Relaxed structures: TiTaNbC3

Shear strain was applied to TiTaNbC3 between [001] and [100]. The strain is the decrease of the right angle between them, in hundredths of a radian. Indices refer to the conventional cell of the ordered crystal (Pm). Only the atoms relaxed in the strained cells.

TiTaNbC3 (Pm), +1.5% shear strain between [001] and [100], relaxed in r2SCAN (VASP):
{"group": "Pm", "cell": {"a": 5.427, "b": 3.135, "c": 7.673, "beta": 90.75}, "sites": [["C", "1a", 0.3365, 0, 0.837], ["C", "1a", 0.6679, 0, 0.1659], ["C", "1a", 0.9952, 0, 0.4969], ["C", "1b", 0.1655, 0.5, 0.1651], ["C", "1b", 0.5049, 0.5, 0.4994], ["C", "1b", 0.8301, 0.5, 0.8353], ["Nb", "1a", 0.3348, 0, 0.3308], ["Nb", "1b", 0.1675, 0.5, 0.6655], ["Ta", "1a", 0.6667, 0, 0.6662], ["Ta", "1a", 0.9983, 0, 0.0034], ["Ti", "1b", 0.5002, 0.5, 0.9999], ["Ti", "1b", 0.8322, 0.5, 0.3344]]}

TiTaNbC3 (Pm), +1.5% shear strain between [001] and [100], relaxed in PBEsol (VASP):
{"group": "Pm", "cell": {"a": 5.39, "b": 3.114, "c": 7.618, "beta": 90.77}, "sites": [["C", "1a", 0.3367, 0, 0.8373], ["C", "1a", 0.6675, 0, 0.1662], ["C", "1a", 0.9954, 0, 0.4965], ["C", "1b", 0.166, 0.5, 0.1656], ["C", "1b", 0.5045, 0.5, 0.4989], ["C", "1b", 0.83, 0.5, 0.8354], ["Nb", "1a", 0.3348, 0, 0.331], ["Nb", "1b", 0.1672, 0.5, 0.6656], ["Ta", "1a", 0.6665, 0, 0.6663], ["Ta", "1a", 0.9987, 0, 0.003], ["Ti", "1b", 0.5004, 0.5, 0.0005], ["Ti", "1b", 0.8323, 0.5, 0.3338]]}

TiTaNbC3 (Pm), +3% shear strain between [001] and [100], relaxed in r2SCAN (VASP):
{"group": "Pm", "cell": {"a": 5.427, "b": 3.135, "c": 7.674, "beta": 91.6}, "sites": [["C", "1a", 0.3367, 0, 0.8371], ["C", "1a", 0.6681, 0, 0.1658], ["C", "1a", 0.9949, 0, 0.4969], ["C", "1b", 0.1656, 0.5, 0.1651], ["C", "1b", 0.5045, 0.5, 0.4995], ["C", "1b", 0.8305, 0.5, 0.8352], ["Nb", "1a", 0.3347, 0, 0.331], ["Nb", "1b", 0.1676, 0.5, 0.6655], ["Ta", "1a", 0.6667, 0, 0.6661], ["Ta", "1a", 0.9984, 0, 0.0034], ["Ti", "1b", 0.5005, 0.5, 0.0001], ["Ti", "1b", 0.8319, 0.5, 0.3342]]}

TiTaNbC3 (Pm), +3% shear strain between [001] and [100], relaxed in PBEsol (VASP):
{"group": "Pm", "cell": {"a": 5.39, "b": 3.114, "c": 7.619, "beta": 91.63}, "sites": [["C", "1a", 0.3369, 0, 0.8374], ["C", "1a", 0.6677, 0, 0.1661], ["C", "1a", 0.9951, 0, 0.4964], ["C", "1b", 0.1661, 0.5, 0.1657], ["C", "1b", 0.5041, 0.5, 0.499], ["C", "1b", 0.8304, 0.5, 0.8352], ["Nb", "1a", 0.3346, 0, 0.3311], ["Nb", "1b", 0.1673, 0.5, 0.6656], ["Ta", "1a", 0.6665, 0, 0.6663], ["Ta", "1a", 0.9988, 0, 0.003], ["Ti", "1b", 0.5007, 0.5, 0.0007], ["Ti", "1b", 0.8319, 0.5, 0.3335]]}

TiTaNbC3 (Pm), +4.5% shear strain between [001] and [100], relaxed in r2SCAN (VASP):
{"group": "Pm", "cell": {"a": 5.428, "b": 3.135, "c": 7.675, "beta": 92.46}, "sites": [["C", "1a", 0.3369, 0, 0.8372], ["C", "1a", 0.6682, 0, 0.1657], ["C", "1a", 0.9946, 0, 0.4969], ["C", "1b", 0.1657, 0.5, 0.1652], ["C", "1b", 0.504, 0.5, 0.4997], ["C", "1b", 0.8309, 0.5, 0.835], ["Nb", "1a", 0.3344, 0, 0.3311], ["Nb", "1b", 0.1678, 0.5, 0.6655], ["Ta", "1a", 0.6668, 0, 0.6661], ["Ta", "1a", 0.9984, 0, 0.0034], ["Ti", "1b", 0.5008, 0.5, 0.0004], ["Ti", "1b", 0.8313, 0.5, 0.3339]]}

TiTaNbC3 (Pm), +4.5% shear strain between [001] and [100], relaxed in PBEsol (VASP):
{"group": "Pm", "cell": {"a": 5.391, "b": 3.114, "c": 7.62, "beta": 92.49}, "sites": [["C", "1a", 0.3371, 0, 0.8375], ["C", "1a", 0.6678, 0, 0.166], ["C", "1a", 0.9948, 0, 0.4964], ["C", "1b", 0.1661, 0.5, 0.1657], ["C", "1b", 0.5036, 0.5, 0.4991], ["C", "1b", 0.8308, 0.5, 0.835], ["Nb", "1a", 0.3344, 0, 0.3313], ["Nb", "1b", 0.1674, 0.5, 0.6656], ["Ta", "1a", 0.6665, 0, 0.6662], ["Ta", "1a", 0.9989, 0, 0.0029], ["Ti", "1b", 0.5011, 0.5, 0.001], ["Ti", "1b", 0.8314, 0.5, 0.3332]]}
